TaNbS5 (Cm)

TaNbS5 was modelled from TaNbO5 (Cm; itself made from Nb2O5 by substitution) by replacing O by S.

Method
PBEsol: plane-wave DFT (VASP), gave the structure
MACE-MPA-0: machine-learned potential, relaxed for itself

Computing times, on virtual CPUs of a shared server
Method | k-points | One run
PBEsol (VASP) | 6×6×6 | 3.2 min on 2 CPUs
MACE-MPA-0 | n/a | under 1 s on 1 CPU
One run is the wall time to compute the 7-atom cell from scratch, at fixed geometry with those k-points, plus any analysis of its bands, orbitals and charges, which differs between methods.

A machine-learned potential finds that this structure, once disturbed, distorts and gains at least 25 meV per atom. The formation energy's elemental references include the S8 molecule.

Structure
The crystal is monoclinic (Cm). Its primitive cell in POSCAR format:
TaNbS5
1.0
7.3058 -2.3616 0.0344
7.3058 2.3616 0.0344
-0.069 0 5.0122
S Nb Ta
5 1 1
Direct
0.8442 0.8442 0.4752
0.1536 0.1536 0.5247
0.0001 0.0001 0.9967
0.6723 0.6723 0.9725
0.3268 0.3268 0.0335
0.8443 0.8443 0.9066
0.1587 0.1587 0.0908

Ta has 6 S at 2.18 to 2.84 Å; Nb has 6 S at 2.16 to 2.85 Å.

Properties
Property | PBEsol | MACE-MPA-0
Formation energy (eV/atom) | −0.647 | −0.639
Volume per atom (Å³) | 24.71 | 26.82
Bulk modulus (GPa) | n/a | 41

It has no band gap in PBEsol.

Stability
At 0 K, MACE-MPA-0 finds a vibration that is very soft or unstable.